Monoclinic TiMn5O8 from first principles

The starting structure is that of VMn5O8 (C2/m), with V replaced by Ti.

Method
VASP relaxed the atoms and the lattice in PBE+U, with PBE PAW potentials (O, Ti_pv, Mn_pv), a 520 eV cutoff, Gaussian smearing of 0.05 eV, U = 3.9 eV on Mn d and 4×4×4 k-points along the computed cell's own vectors. r2SCAN was run once at that geometry, with no U, from the same starting spins. The spins are collinear and spin–orbit coupling is left out, so no moment has an orbital part. An atom's moment is the part within a sphere round it, so the atoms' moments needn't add up to the cell's. In a test, such moments on V to Ni lay typically 0.2 to 0.4 μB from measured ordered moments. In a test, a search of spin orders like the one below ended with antiparallel spins for three in four known antiferromagnets, and with parallel ones for seven in eight ferromagnets.

Computing times, on virtual CPUs of a shared server
Method | k-points | Work | Runs | Total CPU time
PBE+U (VASP) | 4×4×4 | 1 cell of 28 atoms, relaxed | 13 | 23 h
r2SCAN (VASP) | 4×4×4 | 1 cell of 28 atoms, fixed geometry | 1 | 4.7 h
A total includes any relaxation, mostly from another method's geometry, and further runs for band edges, spin states, other properties or references, whose cells and meshes can differ.

A machine-learned potential finds that the relaxed structure, once disturbed, distorts and gains about 7 meV per atom or more. In a metal, r2SCAN tends to overstate moments. The PBE+U formation energy is against the pure elements, each relaxed by the same method but with no U on Mn. It includes the fitted corrections of Wang et al. (2021) that the Materials Project uses: −0.687 eV for each O and −1.668 eV for each Mn. In a test on known compounds, such values lay typically 0.05 eV per atom from measured enthalpies, and over 0.18 in one case of ten. It doesn't show whether the crystal is stable against other compounds.

Structure
The crystal is monoclinic (C2/m). Its 28-atom cell in JSON:
{"lattice_angstrom": [[9.9929, -3.1806, -0.0747], [9.9929, 3.1806, -0.0747], [-1.0004, 0.0, 5.282]], "species": ["O", "O", "O", "O", "O", "O", "O", "O", "O", "O", "O", "O", "O", "O", "O", "O", "Ti", "Ti", "Mn", "Mn", "Mn", "Mn", "Mn", "Mn", "Mn", "Mn", "Mn", "Mn"], "fractional": [[0.9461, 0.4159, 0.621], [0.4159, 0.9461, 0.621], [0.0539, 0.5841, 0.379], [0.5841, 0.0539, 0.379], [0.7772, 0.334, 0.8888], [0.334, 0.7772, 0.8888], [0.2228, 0.666, 0.1112], [0.666, 0.2228, 0.1112], [0.4343, 0.4343, 0.6184], [0.5657, 0.5657, 0.3816], [0.946, 0.946, 0.6669], [0.054, 0.054, 0.3331], [0.18, 0.18, 0.0898], [0.82, 0.82, 0.9102], [0.6897, 0.6897, 0.1196], [0.3103, 0.3103, 0.8804], [0.2129, 0.2129, 0.7978], [0.7871, 0.7871, 0.2022], [0.6364, 0.6364, 0.7469], [0.3636, 0.3636, 0.2531], [0.2475, 0.7525, 0.5], [0.7525, 0.2475, 0.5], [0.3782, 0.8892, 0.2456], [0.8892, 0.3782, 0.2456], [0.6218, 0.1108, 0.7544], [0.1108, 0.6218, 0.7544], [0.0, 0.0, 0.0], [0.5, 0.5, 0.0]]}

Spin moments in μB, in the same order of atoms:
PBE+U: 0.00 0.00 0.00 0.00 0.01 0.01 0.01 0.01 0.03 0.03 0.09 0.09 0.01 0.01 0.04 0.04 0.06 0.06 −4.46 −4.46 4.50 4.50 4.50 4.50 4.50 4.50 −3.98 −3.74
r2SCAN: 0.00 0.00 0.00 0.00 0.00 0.00 0.00 0.00 0.06 0.06 0.11 0.11 0.04 0.04 0.04 0.04 0.07 0.07 −4.33 −4.33 4.39 4.39 4.38 4.38 4.38 4.38 −3.85 −3.53

Results
Net spin moment of the 28-atom cell: PBE+U gives 11.42 μB, r2SCAN gives 11.45 μB
Formation energy: PBE+U gives −2.317 eV/atom
Volume: PBE+U gives 11.97 Å³ per atom

In PBE+U the state given has antiparallel spins that don't cancel, and no gap or one of under 0.1 eV. Its spins started with sizes of 5 μB on Mn. The crystal was first relaxed from a start with parallel spins, and two other patterns of signs were then tried at that geometry. The lower lay 8 meV per atom of Mn below the first state, so it was relaxed in its turn and is the one given. The first had parallel spins, with a net moment of 46.00 μB for this cell. So small a difference leaves the true order open. The relaxation kept the symmetry of the atoms and their starting spins. Any distortions of under 0.02 Å were then averaged out.